Relaxed structures: Cd4MgS3Te2

In Cd4MgS3Te2, a fraction x of the Te atoms was replaced by Se. Every composition used one cell of 10 atoms with 2 of these sites, and the atoms and the lattice relaxed.

Cd4MgS3Te2 (Cm), relaxed in HSE06 (VASP):
{"group": "Cm", "cell": {"a": 14.369, "b": 4.335, "c": 10.611, "beta": 119.77}, "sites": [["Cd", "2a", 0.0865, 0.5, 0.3921], ["Cd", "2a", 0.1993, 0, 0.7762], ["Cd", "2a", 0.4185, 0, 0.6303], ["Cd", "2a", 0.4873, 0.5, 0.0016], ["Mg", "2a", 0.3122, 0.5, 0.2019], ["S", "2a", 0.1021, 0.5, 0.6437], ["S", "2a", 0.4, 0, 0.8582], ["S", "2a", 0.4956, 0.5, 0.2497], ["Te", "2a", 0.1965, 0, 0.0405], ["Te", "2a", 0.3021, 0.5, 0.4557]]}

Cd4MgS3TeSe (Cm), relaxed in PBEsol (VASP):
{"group": "Cm", "cell": {"a": 14.038, "b": 4.239, "c": 10.365, "beta": 119.62}, "sites": [["Cd", "2a", 0.0965, 0.5, 0.3925], ["Cd", "2a", 0.1955, 0, 0.7772], ["Cd", "2a", 0.4096, 0, 0.6153], ["Cd", "2a", 0.4845, 0.5, 0.9973], ["Mg", "2a", 0.3165, 0.5, 0.2207], ["S", "2a", 0.0001, 0, 0.2524], ["S", "2a", 0.0983, 0.5, 0.6387], ["S", "2a", 0.3962, 0, 0.8497], ["Se", "2a", 0.3039, 0.5, 0.4584], ["Te", "2a", 0.1987, 0, 0.0479]]}

Cd4MgS3TeSe (Cm), relaxed in r2SCAN (VASP):
{"group": "Cm", "cell": {"a": 14.134, "b": 4.277, "c": 10.436, "beta": 119.62}, "sites": [["Cd", "2a", 0.0967, 0.5, 0.3921], ["Cd", "2a", 0.1955, 0, 0.7779], ["Cd", "2a", 0.4093, 0, 0.6144], ["Cd", "2a", 0.4848, 0.5, 0.9977], ["Mg", "2a", 0.3161, 0.5, 0.2203], ["S", "2a", 0.0986, 0.5, 0.6389], ["S", "2a", 0.3964, 0, 0.8496], ["S", "2a", 0.4987, 0.5, 0.2525], ["Se", "2a", 0.304, 0.5, 0.4567], ["Te", "2a", 0.1999, 0, 0.0499]]}

Cd4MgS3Se2 (Cm), relaxed in HSE06 (VASP):
{"group": "Cm", "cell": {"a": 13.943, "b": 4.209, "c": 10.305, "beta": 119.52}, "sites": [["Cd", "2a", 0.093, 0.5, 0.3956], ["Cd", "2a", 0.2009, 0, 0.794], ["Cd", "2a", 0.4055, 0, 0.6083], ["Cd", "2a", 0.4971, 0.5, 0.0023], ["Mg", "2a", 0.3039, 0.5, 0.1999], ["S", "2a", 0.1017, 0.5, 0.6491], ["S", "2a", 0.4016, 0, 0.8529], ["S", "2a", 0.4939, 0.5, 0.2486], ["Se", "2a", 0.2035, 0, 0.0537], ["Se", "2a", 0.2989, 0.5, 0.4456]]}

Cd4MgS3Se2 (Cm), relaxed in PBEsol (VASP):
{"group": "Cm", "cell": {"a": 13.833, "b": 4.179, "c": 10.22, "beta": 119.6}, "sites": [["Cd", "2a", 0.0035, 0, 0.9979], ["Cd", "2a", 0.0937, 0.5, 0.39], ["Cd", "2a", 0.2996, 0.5, 0.2075], ["Cd", "2a", 0.4067, 0, 0.6044], ["Mg", "2a", 0.196, 0, 0.8003], ["S", "2a", 0.0047, 0, 0.7509], ["S", "2a", 0.0987, 0.5, 0.1465], ["S", "2a", 0.3985, 0, 0.3515], ["Se", "2a", 0.2005, 0, 0.5526], ["Se", "2a", 0.2979, 0.5, 0.9485]]}

Cd4MgS3Se2 (Cm), relaxed in r2SCAN (VASP):
{"group": "Cm", "cell": {"a": 13.925, "b": 4.207, "c": 10.292, "beta": 119.58}, "sites": [["Cd", "2a", 0.0028, 0, 0.9974], ["Cd", "2a", 0.0943, 0.5, 0.3912], ["Cd", "2a", 0.2993, 0.5, 0.2063], ["Cd", "2a", 0.407, 0, 0.6046], ["Mg", "2a", 0.1964, 0, 0.8004], ["S", "2a", 0.0063, 0, 0.7514], ["S", "2a", 0.0983, 0.5, 0.1467], ["S", "2a", 0.3983, 0, 0.3511], ["Se", "2a", 0.201, 0, 0.5545], ["Se", "2a", 0.2964, 0.5, 0.9463]]}
